Relaxed structures: HfWN2

In HfWN2, a fraction x of the W atoms was replaced by Mo. Every composition used one cell of 12 atoms with 3 of these sites, and the atoms and the lattice relaxed.

HfMoN2 (P-6), relaxed in PBE (VASP):
{"group": "P-6", "cell": {"a": 5.255, "c": 5.839}, "sites": [["Hf", "1a", 0, 0, 0], ["Hf", "2h", "1/3", "2/3", 0.2505], ["Mo", "1b", 0, 0, 0.5], ["Mo", "2i", "2/3", "1/3", 0.2529], ["N", "3j", 0.4052, 0.0102, 0], ["N", "3k", 0.3855, 0.0078, 0.5]]}
